Relaxed structures: Si3C2Ge

In Si3C2Ge, one C atom in 8 (site 1 of 2) was replaced by B, N or P. All runs used one cell of 24 atoms, in which the atoms and the lattice relaxed.

Si3C2Ge (P21), relaxed in PBEsol (Quantum ESPRESSO):
{"group": "P2_1", "cell": {"a": 4.783, "b": 4.745, "c": 7.385, "beta": 108.9}, "sites": [["C", "2a", 0.0894, 0.25, 0.1788], ["C", "2a", 0.2457, 0.75, 0.4913], ["Ge", "2a", 0.4128, 0.25, 0.8256], ["Si", "2a", 0.0499, 0.9607, 0.6455], ["Si", "2a", 0.1811, 0.5, 0], ["Si", "2a", 0.4045, 0.0393, 0.3545]]}

B substituting for C (site 1 of 2) in Si3C2Ge (P21), 1 in 8, relaxed in PBEsol (Quantum ESPRESSO):
24
Lattice="4.7603 -0.0003 4.7068 -4.776 0.0005 4.7227 2.3848 -7.1547 -0.0041" pbc="T T T"
C -0.016 -1.318 1.128
Si -1.11 -2.507 2.184
Si 0.85 -0.095 2.301
Si 1.311 -4.524 2.529
B 2.379 -5.923 3.528
C -0.026 -3.479 3.531
Ge 2.386 -1.262 3.522
Ge -2.396 -1.22 3.551
Si -1.304 -4.615 4.531
Si 3.444 -4.542 4.536
Si 6.276 -7.146 4.694
Si -0.856 -0.083 4.771
Si -3.69 -2.538 4.861
Si 1.076 -2.526 4.909
Ge -0.011 -5.929 5.89
Ge 4.761 -5.902 5.888
C -2.386 -3.605 5.869
C 2.368 -3.614 5.917
C 0.005 -1.306 5.946
Si -1.075 -2.558 6.913
Si 3.239 -7.133 7.077
Si 1.285 -4.63 7.254
C 2.37 -5.871 8.249
C 0.005 -3.525 8.256

N substituting for C (site 1 of 2) in Si3C2Ge (P21), 1 in 8, relaxed in PBEsol (Quantum ESPRESSO):
24
Lattice="4.7311 0.005 4.7315 -4.7252 -0.0034 4.7254 2.3578 -7.0387 0.0003" pbc="T T T"
C 2.373 -3.577 1.179
C -0.005 -1.266 1.179
Si -1.064 -2.522 2.165
Si 0.826 -0.022 2.376
Si 1.296 -4.505 2.535
N 2.363 -5.73 3.548
Ge -2.355 -1.232 3.524
C 0.011 -3.468 3.554
Ge 2.357 -1.216 3.564
Si -1.289 -4.546 4.535
Si 3.434 -4.498 4.559
Si -0.833 -0.027 4.716
Si 3.889 0.001 4.725
Si -3.651 -2.504 4.916
Si 1.073 -2.504 4.928
Ge -0.006 -5.828 5.91
Ge 4.729 -5.82 5.912
C 2.353 -3.588 5.919
C 0.006 -1.258 5.914
Si -1.08 -2.489 6.899
Si 3.206 -7.035 7.096
Si 1.287 -4.546 7.284
C 2.365 -5.776 8.277
C -0.006 -3.455 8.268

P substituting for C (site 1 of 2) in Si3C2Ge (P21), 1 in 8, spin-polarized, relaxed in PBEsol (Quantum ESPRESSO):
24
Lattice="4.8186 0.0052 4.8161 -4.8004 -0.0001 4.7977 2.4006 -7.1726 0.0009" pbc="T T T"
C -0.01 -1.328 1.102
Si -1.099 -2.497 2.199
Si 1.008 -0.193 2.203
Si 1.172 -4.447 2.467
P 2.41 -5.94 3.605
C -0.044 -3.46 3.606
Ge 2.427 -1.291 3.629
Ge -2.41 -1.226 3.574
Si -1.319 -4.608 4.596
Si 6.34 -7.152 4.789
Si 3.64 -4.466 4.76
Si -3.697 -2.551 4.922
Si 1.079 -2.541 5.024
Si -0.978 -0.189 5.007
Ge 0.01 -5.867 5.997
Ge 4.816 -5.949 6.026
C -2.39 -3.602 5.976
C 2.409 -3.598 6.045
C 0.023 -1.338 6.106
Si -1.056 -2.6 7.065
Si 3.27 -7.145 7.234
Si 1.337 -4.626 7.407
C 2.413 -5.872 8.416
C 0.064 -3.528 8.408
